Relaxed structures: MnFe11Ir4

Biaxial strain was applied to MnFe11Ir4 in the (001) plane. Positive strain is tensile. The atoms and the rest of the lattice relaxed, so that the only stress is the imposed one.

MnFe11Ir4 (Pm-3m), spin-polarized, relaxed in OFR2 (VASP):
{"group": "Pm-3m", "cell": {"a": 5.825}, "sites": [["Fe", "3c", 0, 0.5, 0.5], ["Fe", "8g", 0.2511, 0.2511, 0.2511], ["Ir", "1b", 0.5, 0.5, 0.5], ["Ir", "3d", 0, 0, 0.5], ["Mn", "1a", 0, 0, 0]]}

MnFe11Ir4 (Pm-3m), -1.6% biaxial strain in the (001) plane, spin-polarized, relaxed in r2SCAN (VASP):
{"group": "P4/mmm", "cell": {"a": 5.809, "c": 6.03}, "sites": [["Fe", "1c", 0.5, 0.5, 0], ["Fe", "2e", 0, 0.5, 0.5], ["Fe", "8r", 0.2523, 0.2523, 0.253], ["Ir", "1b", 0, 0, 0.5], ["Ir", "1d", 0.5, 0.5, 0.5], ["Ir", "2f", 0, 0.5, 0], ["Mn", "1a", 0, 0, 0]]}

MnFe11Ir4 (Pm-3m), -1.6% biaxial strain in the (001) plane, spin-polarized, relaxed in PBEsol (VASP):
{"group": "P4/mmm", "cell": {"a": 5.706, "c": 5.908}, "sites": [["Fe", "1c", 0.5, 0.5, 0], ["Fe", "2e", 0, 0.5, 0.5], ["Fe", "8r", 0.2499, 0.2499, 0.2501], ["Ir", "1b", 0, 0, 0.5], ["Ir", "1d", 0.5, 0.5, 0.5], ["Ir", "2f", 0, 0.5, 0], ["Mn", "1a", 0, 0, 0]]}

MnFe11Ir4 (Pm-3m), -1.6% biaxial strain in the (001) plane, spin-polarized, relaxed in OFR2 (VASP):
{"group": "P4/mmm", "cell": {"a": 5.732, "c": 5.934}, "sites": [["Fe", "1c", 0.5, 0.5, 0], ["Fe", "2e", 0, 0.5, 0.5], ["Fe", "8r", 0.2508, 0.2508, 0.251], ["Ir", "1b", 0, 0, 0.5], ["Ir", "1d", 0.5, 0.5, 0.5], ["Ir", "2f", 0, 0.5, 0], ["Mn", "1a", 0, 0, 0]]}

MnFe11Ir4 (Pm-3m), -0.8% biaxial strain in the (001) plane, spin-polarized, relaxed in r2SCAN (VASP):
{"group": "P4/mmm", "cell": {"a": 5.856, "c": 5.965}, "sites": [["Fe", "1c", 0.5, 0.5, 0], ["Fe", "2e", 0, 0.5, 0.5], ["Fe", "8r", 0.2525, 0.2525, 0.2529], ["Ir", "1b", 0, 0, 0.5], ["Ir", "1d", 0.5, 0.5, 0.5], ["Ir", "2f", 0, 0.5, 0], ["Mn", "1a", 0, 0, 0]]}

MnFe11Ir4 (Pm-3m), +0.8% biaxial strain in the (001) plane, spin-polarized, relaxed in r2SCAN (VASP):
{"group": "P4/mmm", "cell": {"a": 5.95, "c": 5.845}, "sites": [["Fe", "1c", 0.5, 0.5, 0], ["Fe", "2e", 0, 0.5, 0.5], ["Fe", "8r", 0.2528, 0.2528, 0.2525], ["Ir", "1b", 0, 0, 0.5], ["Ir", "1d", 0.5, 0.5, 0.5], ["Ir", "2f", 0, 0.5, 0], ["Mn", "1a", 0, 0, 0]]}

MnFe11Ir4 (Pm-3m), +1.6% biaxial strain in the (001) plane, spin-polarized, relaxed in r2SCAN (VASP):
{"group": "P4/mmm", "cell": {"a": 5.997, "c": 5.792}, "sites": [["Fe", "1c", 0.5, 0.5, 0], ["Fe", "2e", 0, 0.5, 0.5], ["Fe", "8r", 0.253, 0.253, 0.2522], ["Ir", "1b", 0, 0, 0.5], ["Ir", "1d", 0.5, 0.5, 0.5], ["Ir", "2f", 0, 0.5, 0], ["Mn", "1a", 0, 0, 0]]}

MnFe11Ir4 (Pm-3m), +1.6% biaxial strain in the (001) plane, spin-polarized, relaxed in PBEsol (VASP):
{"group": "P4/mmm", "cell": {"a": 5.892, "c": 5.697}, "sites": [["Fe", "1c", 0.5, 0.5, 0], ["Fe", "2e", 0, 0.5, 0.5], ["Fe", "8r", 0.2505, 0.2505, 0.2503], ["Ir", "1b", 0, 0, 0.5], ["Ir", "1d", 0.5, 0.5, 0.5], ["Ir", "2f", 0, 0.5, 0], ["Mn", "1a", 0, 0, 0]]}

MnFe11Ir4 (Pm-3m), +1.6% biaxial strain in the (001) plane, spin-polarized, relaxed in OFR2 (VASP):
{"group": "P4/mmm", "cell": {"a": 5.918, "c": 5.726}, "sites": [["Fe", "1c", 0.5, 0.5, 0], ["Fe", "2e", 0, 0.5, 0.5], ["Fe", "8r", 0.2514, 0.2514, 0.2511], ["Ir", "1b", 0, 0, 0.5], ["Ir", "1d", 0.5, 0.5, 0.5], ["Ir", "2f", 0, 0.5, 0], ["Mn", "1a", 0, 0, 0]]}

MnFe11Ir4 (Pm-3m), +1.6% biaxial strain in the (001) plane, other dimensions held, spin-polarized, relaxed in r2SCAN (VASP):
{"group": "P4/mmm", "cell": {"a": 5.997, "c": 5.903}, "sites": [["Fe", "1c", 0.5, 0.5, 0], ["Fe", "2e", 0, 0.5, 0.5], ["Fe", "8r", 0.2531, 0.2531, 0.2527], ["Ir", "1b", 0, 0, 0.5], ["Ir", "1d", 0.5, 0.5, 0.5], ["Ir", "2f", 0, 0.5, 0], ["Mn", "1a", 0, 0, 0]]}

MnFe11Ir4 (Pm-3m), +1.6% biaxial strain in the (001) plane, other dimensions held, spin-polarized, relaxed in PBEsol (VASP):
{"group": "P4/mmm", "cell": {"a": 5.892, "c": 5.799}, "sites": [["Fe", "1c", 0.5, 0.5, 0], ["Fe", "2e", 0, 0.5, 0.5], ["Fe", "8r", 0.2507, 0.2507, 0.2506], ["Ir", "1b", 0, 0, 0.5], ["Ir", "1d", 0.5, 0.5, 0.5], ["Ir", "2f", 0, 0.5, 0], ["Mn", "1a", 0, 0, 0]]}

MnFe11Ir4 (Pm-3m), +1.6% biaxial strain in the (001) plane, other dimensions held, spin-polarized, relaxed in OFR2 (VASP):
{"group": "P4/mmm", "cell": {"a": 5.918, "c": 5.825}, "sites": [["Fe", "1c", 0.5, 0.5, 0], ["Fe", "2e", 0, 0.5, 0.5], ["Fe", "8r", 0.2515, 0.2515, 0.2514], ["Ir", "1b", 0, 0, 0.5], ["Ir", "1d", 0.5, 0.5, 0.5], ["Ir", "2f", 0, 0.5, 0], ["Mn", "1a", 0, 0, 0]]}
